Relaxed structures: In6Al

Films of In6Al were cut with (001), (100) or (110) faces. Each has the bulk's composition, and bare surfaces. The in-plane lattice was held at the bulk's, and all atoms relaxed.

The (001) surface of In6Al (C2/m), 9.4 Å film, relaxed in PBE:
7
Lattice="6.0642 0.0009 0 -0.915 3.2022 0 0 0 21.2301" pbc="T T F"
In 1.311 2.106 6.634
In 4.267 2.951 8.007
In 2.086 0.596 9.401
Al 5.425 1.55 10.615
In 2.7 2.503 11.829
In 0.519 0.148 13.223
In 3.474 0.993 14.596

The (110) surface of In6Al (C2/m), 9.6 Å film, relaxed in PBE:
21
Lattice="9.405 0.0006 0 -0.1168 6.063 0 0 0 22.0741" pbc="T T F"
In 6.928 5.578 6.738
In 1.305 4.63 6.949
In 5.428 2.403 7.381
In 4.095 5.267 8.329
Al 9.234 0.56 8.447
In 8.265 3.32 8.712
In 2.415 1.947 8.787
In 6.811 0.201 10
In 1.293 4.858 10.236
In 5.316 2.987 10.519
Al 0 1.373 11.037
In 3.973 5.823 11.555
In 7.996 3.953 11.838
In 2.594 2.547 12.074
In 6.99 0.801 13.287
In 1.023 5.491 13.362
Al 0.171 2.187 13.627
In 5.193 3.544 13.745
In 3.977 0.345 14.693
In 7.983 4.181 15.125
In 2.361 3.232 15.336
